Relaxed structures: YGaO3

In YGaO3, one O atom in 24 (site 1 of 3) was replaced by N, S or Cl. All runs used one cell of 40 atoms, in which the atoms and the lattice relaxed.

YGaO3 (C2/c), relaxed in HSE06:
{"group": "C2/c", "cell": {"a": 10.111, "b": 9.532, "c": 5.654, "beta": 101.38}, "sites": [["Ga", "8f", 0.2019, 0.4083, 0.7893], ["O", "8f", 0.1119, 0.0993, 0.1363], ["O", "8f", 0.1177, 0.2611, 0.6195], ["O", "8f", 0.1452, 0.4388, 0.0829], ["Y", "4e", 0, 0.0979, 0.75], ["Y", "4e", 0, 0.3018, 0.25]]}

YGaO3 (C2/c), relaxed in PBEsol:
{"group": "C2/c", "cell": {"a": 10.147, "b": 9.421, "c": 5.643, "beta": 101.52}, "sites": [["Ga", "8f", 0.204, 0.4065, 0.7847], ["O", "8f", 0.1105, 0.1013, 0.137], ["O", "8f", 0.1194, 0.2572, 0.6154], ["O", "8f", 0.1437, 0.44, 0.0748], ["Y", "4e", 0, 0.0973, 0.75], ["Y", "4e", 0, 0.3064, 0.25]]}

YGaO3 (C2/c), relaxed in r2SCAN:
{"group": "C2/c", "cell": {"a": 10.181, "b": 9.448, "c": 5.655, "beta": 101.63}, "sites": [["Ga", "8f", 0.2042, 0.4067, 0.784], ["O", "8f", 0.1115, 0.1015, 0.1378], ["O", "8f", 0.1197, 0.2578, 0.6167], ["O", "8f", 0.1441, 0.4418, 0.072], ["Y", "4e", 0, 0.0973, 0.75], ["Y", "4e", 0, 0.3077, 0.25]]}

YGaO3 (C2/c), relaxed in r2SCAN+rVV10:
{"group": "C2/c", "cell": {"a": 10.222, "b": 9.316, "c": 5.64, "beta": 101.88}, "sites": [["Ga", "8f", 0.2063, 0.4049, 0.7779], ["O", "8f", 0.111, 0.1038, 0.1384], ["O", "8f", 0.1215, 0.2537, 0.6125], ["O", "8f", 0.1423, 0.445, 0.0598], ["Y", "4e", 0, 0.0964, 0.75], ["Y", "4e", 0, 0.3134, 0.25]]}

N substituting for O (site 1 of 3) in YGaO3 (C2/c), 1 in 24, spin-polarized, relaxed in HSE06:
40
Lattice="3.988 -4.7672 5.5413 3.9909 4.7706 5.5421 -6.1928 -4.7704 5.5099" pbc="T T T"
Y -0.318 -0.97 1.364
O 0.434 -0.928 3.498
Ga 2.23 -0.855 3.932
Y -0.812 -2.89 4.153
O 2.87 -2.273 4.866
O -2.451 -4.181 5.092
O 2.608 0.574 5.108
O -0.011 -2.494 6.184
N -5.177 -3.785 6.282
O -0.117 0.964 6.26
Ga -3.351 -3.873 6.728
Ga 1.671 0.889 6.708
Y 3.672 -1.805 6.884
Y -1.329 -0.932 6.919
Ga 0.658 -3.904 7.111
O 2.459 -3.82 7.52
O -2.642 -2.481 7.658
O 2.344 2.273 7.667
O -2.972 -5.325 7.88
O 2.003 -0.567 7.853
O -0.217 -4.214 8.746
O 4.825 0.562 8.751
O 4.479 -2.287 8.92
O -0.603 -7.084 8.967
O -0.667 -0.933 9.075
Ga 1.128 -0.851 9.497
Y 3.124 -3.825 9.662
Y -1.886 -2.921 9.678
Ga 0.103 -5.685 9.888
Ga 5.172 -0.91 9.881
O 1.901 -5.732 10.324
O 6.967 -0.98 10.31
O 1.814 -2.262 10.416
O -0.832 -5.319 11.479
O 4.289 -0.596 11.517
O -1.136 -2.486 11.728
Y 2.625 -1.876 12.456
Ga -0.454 -3.894 12.644
O 1.344 -3.825 13.065
Y 1.979 -3.84 15.2

N substituting for O (site 1 of 3) in YGaO3 (C2/c), 1 in 24, spin-polarized, relaxed in PBEsol:
40
Lattice="4.007 -4.6855 5.5144 4.0133 4.686 5.5102 -6.2462 -4.6923 5.4971" pbc="T T T"
Y -0.31 -0.943 1.36
O 0.414 -0.949 3.495
Ga 2.197 -0.867 3.954
Y -0.831 -2.916 4.136
O 2.857 -2.291 4.87
O -2.483 -4.139 5.159
O 2.629 0.528 5.168
O 0.006 -2.406 6.123
O -0.142 0.972 6.238
N -5.262 -3.687 6.278
Ga -3.458 -3.778 6.749
Ga 1.632 0.896 6.723
Y 3.691 -1.707 6.837
Y -1.35 -0.914 6.893
Ga 0.693 -3.82 7.034
O 2.479 -3.729 7.482
O -2.707 -2.39 7.661
O 2.318 2.29 7.664
O -3.001 -5.198 7.937
O 2.022 -0.532 7.9
O -0.24 -4.173 8.627
O 4.834 0.52 8.624
O 4.534 -2.306 8.833
O -0.585 -7.014 8.895
O -0.698 -0.959 9.042
Ga 1.082 -0.868 9.498
Y 3.137 -3.774 9.619
Y -1.919 -2.955 9.638
Ga 0.133 -5.614 9.806
Ga 5.244 -0.922 9.784
O 1.917 -5.66 10.277
O 7.022 -0.995 10.253
O 1.789 -2.28 10.404
O -0.863 -5.195 11.347
O 4.289 -0.564 11.374
O -1.125 -2.398 11.642
Y 2.624 -1.773 12.402
Ga -0.433 -3.807 12.553
O 1.352 -3.732 13.01
Y 1.998 -3.79 15.144

N substituting for O (site 1 of 3) in YGaO3 (C2/c), 1 in 24, spin-polarized, relaxed in r2SCAN:
40
Lattice="4.013 -4.7077 5.522 4.0156 4.7083 5.5206 -6.264 -4.7105 5.5143" pbc="T T T"
Y -0.32 -0.95 1.363
O 0.422 -0.946 3.503
Ga 2.201 -0.867 3.96
Y -0.832 -2.931 4.148
O 2.858 -2.291 4.869
O -2.491 -4.169 5.177
O 2.623 0.516 5.185
O 0.001 -2.421 6.148
N -5.255 -3.703 6.298
O -0.139 0.98 6.257
Ga 1.632 0.894 6.736
Ga -3.448 -3.801 6.766
Y 3.691 -1.707 6.852
Y -1.359 -0.913 6.91
Ga 0.687 -3.835 7.05
O 2.469 -3.747 7.49
O -2.712 -2.41 7.674
O 2.32 2.284 7.672
O 2.009 -0.525 7.92
O -3.018 -5.212 7.963
O -0.242 -4.205 8.638
O 4.845 0.513 8.632
O -0.599 -7.037 8.928
O 4.531 -2.302 8.859
O -0.7 -0.953 9.07
Ga 1.079 -0.865 9.518
Y 3.134 -3.786 9.635
Y -1.927 -2.97 9.664
Ga 0.122 -5.635 9.827
Ga 5.239 -0.922 9.803
O 1.903 -5.685 10.293
O 7.016 -0.999 10.266
O 1.781 -2.278 10.417
O -0.869 -5.201 11.364
O 4.298 -0.549 11.392
O -1.144 -2.414 11.683
Y 2.622 -1.777 12.427
Ga -0.448 -3.824 12.579
O 1.334 -3.75 13.03
Y 1.975 -3.804 15.169

N substituting for O (site 1 of 3) in YGaO3 (C2/c), 1 in 24, spin-polarized, relaxed in r2SCAN+rVV10:
40
Lattice="4.0198 -4.6287 5.4928 4.024 4.624 5.4858 -6.3141 -4.633 5.5123" pbc="T T T"
Y -0.322 -0.928 1.362
O 0.408 -0.96 3.497
Ga 2.169 -0.872 3.981
Y -0.85 -2.951 4.136
O 2.834 -2.299 4.87
O 2.629 0.465 5.249
O -2.512 -4.141 5.257
O 0.009 -2.339 6.099
O -0.159 0.985 6.235
N -5.31 -3.613 6.302
Ga -3.519 -3.717 6.794
Y 3.691 -1.617 6.813
Ga 1.59 0.898 6.752
Y -1.384 -0.892 6.888
Ga 0.705 -3.76 6.977
O 2.465 -3.663 7.455
O -2.776 -2.325 7.682
O 2.276 2.297 7.668
O -3.055 -5.085 8.033
O 2.017 -0.476 7.977
O -0.282 -4.187 8.51
O 4.842 0.46 8.494
O 4.564 -2.318 8.776
O -0.599 -6.969 8.871
O -0.73 -0.967 9.042
Ga 1.03 -0.876 9.523
Y 3.129 -3.734 9.592
Y -1.962 -2.988 9.633
Ga 0.129 -5.564 9.75
Ga 5.278 -0.932 9.703
O 7.033 -1.009 10.207
O 1.889 -5.613 10.252
O 1.735 -2.293 10.402
O -0.912 -5.073 11.231
O 4.28 -0.509 11.238
O -1.154 -2.333 11.614
Y 2.604 -1.687 12.376
Ga -0.448 -3.746 12.491
O 1.312 -3.666 12.978
Y 1.951 -3.755 15.111

S substituting for O (site 1 of 3) in YGaO3 (C2/c), 1 in 24, relaxed in HSE06:
40
Lattice="4.0533 -4.7961 5.5347 4.0295 4.8215 5.5735 -6.2636 -4.7702 5.5053" pbc="T T T"
Y -0.498 -1.018 1.363
O 0.423 -0.925 3.501
Ga 2.242 -0.838 3.892
Y -0.751 -2.87 4.153
O 2.886 -2.258 4.852
O -2.237 -4.307 5.109
O 2.625 0.575 5.12
O -0.013 -2.508 6.198
O -0.133 1.004 6.229
S -5.143 -3.732 6.401
Ga 1.644 0.912 6.699
Ga -3.031 -3.936 6.755
Y 3.606 -1.661 6.879
Y -1.294 -0.904 6.926
Ga 0.649 -3.913 7.143
O 2.447 -3.824 7.513
O -2.511 -2.499 7.712
O 2.319 2.237 7.734
O 1.918 -0.558 7.836
O -2.884 -5.403 7.907
O -0.206 -4.216 8.781
O 4.931 0.635 8.781
O -0.621 -7.108 8.932
O 4.382 -2.145 8.962
O -0.675 -0.863 9.112
Ga 1.127 -0.83 9.53
Y 3.147 -3.807 9.618
Y -1.833 -2.902 9.751
Ga 0.095 -5.727 9.896
Ga 5.222 -0.859 9.907
O 1.911 -5.776 10.335
O 7.031 -0.967 10.304
O 1.783 -2.288 10.414
O -0.895 -5.236 11.443
O 4.422 -0.597 11.603
O -1.223 -2.421 11.815
Y 2.706 -1.886 12.422
Ga -0.455 -3.848 12.634
O 1.362 -3.837 12.986
Y 1.91 -3.79 15.119

S substituting for O (site 1 of 3) in YGaO3 (C2/c), 1 in 24, relaxed in PBEsol:
40
Lattice="4.0693 -4.7203 5.5093 4.0327 4.7663 5.5752 -6.2755 -4.6814 5.4823" pbc="T T T"
Y -0.491 -0.98 1.346
O 0.401 -0.905 3.492
Ga 2.212 -0.836 3.913
Y -0.753 -2.854 4.139
O 2.868 -2.262 4.862
O -2.201 -4.289 5.163
O 2.64 0.547 5.175
O 0.012 -2.418 6.153
O -0.151 1.034 6.211
S -5.147 -3.603 6.351
Ga 1.613 0.943 6.717
Ga -3.059 -3.853 6.77
Y 3.601 -1.572 6.847
Y -1.291 -0.87 6.92
Ga 0.689 -3.825 7.086
O 2.487 -3.722 7.468
O -2.528 -2.422 7.735
O 2.303 2.264 7.755
O -2.892 -5.315 7.932
O 1.914 -0.524 7.864
O -0.192 -4.14 8.706
O 4.939 0.649 8.724
O -0.6 -7.019 8.856
O 4.392 -2.114 8.912
O -0.698 -0.836 9.107
Ga 1.096 -0.811 9.542
Y 3.139 -3.743 9.585
Y -1.818 -2.897 9.749
Ga 0.12 -5.647 9.834
Ga 5.263 -0.846 9.856
O 1.927 -5.704 10.308
O 7.068 -0.959 10.269
O 1.749 -2.285 10.408
O -0.922 -5.07 11.326
O 4.459 -0.566 11.548
O -1.198 -2.292 11.775
Y 2.707 -1.78 12.37
Ga -0.425 -3.732 12.572
O 1.387 -3.747 12.93
Y 1.908 -3.706 15.063

S substituting for O (site 1 of 3) in YGaO3 (C2/c), 1 in 24, relaxed in r2SCAN:
40
Lattice="4.0757 -4.7468 5.521 4.0396 4.7851 5.5799 -6.2991 -4.7083 5.5034" pbc="T T T"
Y -0.49 -0.988 1.353
O 0.411 -0.917 3.506
Ga 2.218 -0.843 3.921
Y -0.761 -2.879 4.15
O 2.874 -2.268 4.861
O -2.232 -4.314 5.182
O 2.631 0.535 5.189
O 0.007 -2.442 6.176
O -0.149 1.032 6.234
S -5.162 -3.627 6.38
Ga 1.613 0.936 6.731
Ga -3.077 -3.882 6.79
Y 3.607 -1.583 6.865
Y -1.306 -0.88 6.935
Ga 0.683 -3.849 7.102
O 2.473 -3.75 7.488
O -2.537 -2.452 7.744
O 2.304 2.263 7.753
O 1.916 -0.517 7.889
O -2.915 -5.33 7.963
O -0.198 -4.18 8.716
O 4.947 0.627 8.726
O -0.609 -7.046 8.889
O 4.397 -2.124 8.945
O -0.695 -0.846 9.128
Y 3.144 -3.768 9.608
Ga 1.096 -0.82 9.56
Y -1.833 -2.924 9.77
Ga 0.111 -5.672 9.856
Ga 5.269 -0.851 9.874
O 1.913 -5.736 10.326
O 7.068 -0.967 10.283
O 1.747 -2.292 10.42
O -0.921 -5.097 11.35
O 4.457 -0.556 11.554
O -1.214 -2.328 11.809
Y 2.706 -1.793 12.398
Ga -0.44 -3.766 12.602
O 1.367 -3.773 12.961
Y 1.906 -3.734 15.097

S substituting for O (site 1 of 3) in YGaO3 (C2/c), 1 in 24, relaxed in r2SCAN+rVV10:
40
Lattice="4.0791 -4.698 5.5035 4.0341 4.7421 5.5741 -6.2955 -4.6503 5.4879" pbc="T T T"
Y -0.474 -0.961 1.346
O 0.403 -0.907 3.499
Ga 2.199 -0.841 3.935
Y -0.762 -2.874 4.139
O 2.855 -2.269 4.865
O -2.214 -4.301 5.216
O 2.63 0.517 5.22
O 0.026 -2.387 6.144
O -0.154 1.044 6.219
S -5.148 -3.542 6.34
Ga 1.595 0.953 6.739
Ga -3.085 -3.831 6.8
Y 3.597 -1.538 6.849
Y -1.303 -0.86 6.923
Ga 0.704 -3.795 7.063
O 2.487 -3.691 7.461
O -2.547 -2.405 7.75
O 2.29 2.28 7.754
O 1.918 -0.484 7.912
O -2.917 -5.269 7.978
O -0.191 -4.139 8.659
O 4.945 0.619 8.679
O -0.592 -6.987 8.836
O 4.399 -2.113 8.915
O -0.703 -0.83 9.114
Y 3.132 -3.735 9.585
Ga 1.077 -0.81 9.562
Ga 0.121 -5.62 9.812
Y -1.823 -2.912 9.76
Ga 5.285 -0.85 9.836
O 1.912 -5.692 10.305
O 7.075 -0.967 10.259
O 1.718 -2.291 10.405
O -0.93 -5.001 11.274
O 4.464 -0.531 11.501
O -1.19 -2.258 11.777
Y 2.701 -1.736 12.357
Ga -0.423 -3.703 12.554
O 1.374 -3.722 12.918
Y 1.9 -3.685 15.052

Cl substituting for O (site 1 of 3) in YGaO3 (C2/c), 1 in 24, spin-polarized, relaxed in HSE06:
40
Lattice="3.8907 -4.8684 5.5991 3.8722 4.8586 5.6044 -6.1338 -4.8479 5.6527" pbc="T T T"
Y -0.611 -1.024 1.385
O 0.337 -0.869 3.496
Ga 2.16 -0.809 3.911
Y -0.726 -2.813 4.206
O 2.731 -2.27 4.897
O -2.29 -4.172 5.022
O 2.522 0.622 5.104
O -0.065 -2.582 6.305
O -0.198 0.962 6.284
Cl -4.925 -3.89 6.498
Ga 1.591 0.882 6.715
Ga -2.435 -4.11 6.924
Y 3.378 -1.846 6.984
Y -1.315 -0.943 7.044
Ga 0.417 -4.074 7.272
O 2.278 -3.891 7.595
O 2.186 2.207 7.801
O -2.555 -2.55 7.85
O 1.793 -0.605 7.856
O -2.946 -5.572 8.02
O 4.729 0.593 8.923
O 4.18 -2.269 9.033
O -0.183 -4.226 9.108
O -0.72 -7.197 9.163
O -0.745 -0.843 9.239
Ga 1.065 -0.772 9.611
Y 2.837 -3.874 9.762
Y -1.858 -2.833 9.924
Ga 4.962 -0.951 9.992
Ga -0.053 -5.814 10.148
O 6.788 -0.989 10.379
O 1.774 -5.849 10.524
O 1.677 -2.199 10.575
O -0.99 -5.458 11.76
O 4.359 -0.785 11.771
O -1.359 -2.53 12.047
Y 2.557 -2.023 12.633
Ga -0.634 -3.982 12.863
O 1.199 -3.934 13.188
Y 1.669 -3.873 15.312

Cl substituting for O (site 1 of 3) in YGaO3 (C2/c), 1 in 24, spin-polarized, relaxed in PBEsol:
40
Lattice="3.7572 -4.9095 5.6045 3.7377 4.8904 5.603 -5.9804 -4.8872 5.6992" pbc="T T T"
Y -0.636 -1.046 1.393
O 0.28 -0.789 3.481
Ga 2.103 -0.701 3.877
Y -0.56 -2.772 4.254
O 2.524 -2.239 4.833
O -2.044 -1.067 5.024
O -2.104 -4.168 5.075
O 2.496 0.713 5.068
O -0.223 1.004 6.215
O 0.028 -2.608 6.357
Cl -4.824 -3.918 6.462
Ga 1.562 0.943 6.684
Ga -2.402 -4.061 6.946
Y 3.114 -1.947 6.961
Y -1.142 -0.926 7.099
Ga 0.307 -4.183 7.304
O 2.178 -3.963 7.567
O 1.6 -0.594 7.815
O -2.444 -2.524 7.91
O 2.121 2.186 7.886
O -2.842 -5.546 8.027
O 3.887 -2.308 9.018
O 4.696 0.568 8.995
O -0.804 -7.303 9.208
O -0.054 -4.289 9.259
O -0.786 -0.774 9.315
Ga 1.029 -0.684 9.649
Y 2.499 -3.932 9.778
Y -1.726 -2.796 9.988
Ga 4.737 -1.063 9.999
Ga -0.116 -5.961 10.234
O 6.565 -1.068 10.392
O 1.49 -2.167 10.625
O -1.083 -5.602 11.836
O 4.224 -0.907 11.824
O -1.357 -2.582 12.144
Y 2.409 -2.087 12.664
Ga -0.699 -4.108 12.887
O 1.147 -4.006 13.159
Y 1.38 -3.94 15.316

Cl substituting for O (site 1 of 3) in YGaO3 (C2/c), 1 in 24, spin-polarized, relaxed in r2SCAN:
40
Lattice="3.8097 -4.9049 5.6095 3.7871 4.8886 5.6123 -6.0471 -4.8798 5.6955" pbc="T T T"
Y -0.631 -1.035 1.389
O 0.299 -0.818 3.494
Ga 2.118 -0.736 3.898
Y -0.621 -2.798 4.242
O 2.595 -2.249 4.856
O -2.177 -4.18 5.08
O 2.5 0.672 5.102
O 0.008 -2.598 6.346
O -0.216 0.995 6.251
Cl -4.863 -3.908 6.49
Ga 1.565 0.924 6.71
Ga -2.411 -4.091 6.959
Y 3.208 -1.907 6.981
Y -1.204 -0.935 7.095
Ga 0.338 -4.153 7.296
O 2.205 -3.939 7.576
O -2.486 -2.546 7.902
O 1.667 -0.586 7.855
O 2.13 2.204 7.863
O -2.887 -5.553 8.054
O 3.993 -2.307 9.041
O 4.705 0.56 8.968
O -0.771 -7.276 9.211
O -0.075 -4.278 9.224
O -0.775 -0.798 9.313
Ga 1.034 -0.706 9.658
Y 2.59 -3.919 9.784
Y -1.778 -2.826 9.989
Ga 4.821 -1.034 10.004
Ga -0.093 -5.921 10.222
O 6.645 -1.053 10.392
O 1.73 -5.952 10.611
O 1.548 -2.169 10.627
O -1.051 -5.546 11.817
O 4.278 -0.856 11.808
O -1.361 -2.568 12.14
Y 2.467 -2.062 12.674
Ga -0.679 -4.07 12.899
O 1.159 -3.985 13.186
Y 1.473 -3.92 15.341

Cl substituting for O (site 1 of 3) in YGaO3 (C2/c), 1 in 24, spin-polarized, relaxed in r2SCAN+rVV10:
40
Lattice="3.7522 -4.9139 5.601 3.7258 4.8911 5.6009 -5.9718 -4.8847 5.7012" pbc="T T T"
Y -0.63 -1.041 1.393
O 0.281 -0.777 3.487
Ga 2.095 -0.693 3.877
Y -0.542 -2.778 4.257
O 2.499 -2.241 4.811
O -2.047 -1.078 5.028
O -2.1 -4.172 5.089
O 2.488 0.698 5.086
O -0.219 1.013 6.216
O 0.057 -2.599 6.366
Cl -4.811 -3.9 6.464
Ga 1.554 0.951 6.693
Ga -2.394 -4.064 6.955
Y 3.085 -1.946 6.951
Y -1.14 -0.923 7.101
Ga 0.297 -4.189 7.295
O 2.162 -3.968 7.557
O 1.598 -0.57 7.832
O -2.442 -2.53 7.911
O 2.102 2.196 7.886
O -2.852 -5.535 8.035
O 3.879 -2.313 9.013
O 4.682 0.543 8.975
O -0.797 -7.305 9.206
O -0.047 -4.312 9.248
O -0.784 -0.763 9.322
Ga 1.021 -0.671 9.653
Y 2.485 -3.937 9.774
Y -1.71 -2.805 9.995
Ga 4.728 -1.075 9.988
Ga -0.111 -5.971 10.231
O 6.545 -1.085 10.382
O 1.463 -2.163 10.614
O -1.085 -5.593 11.816
O 4.21 -0.894 11.799
O -1.349 -2.586 12.158
Y 2.396 -2.081 12.657
Ga -0.701 -4.119 12.881
O 1.135 -4.013 13.145
Y 1.368 -3.948 15.309
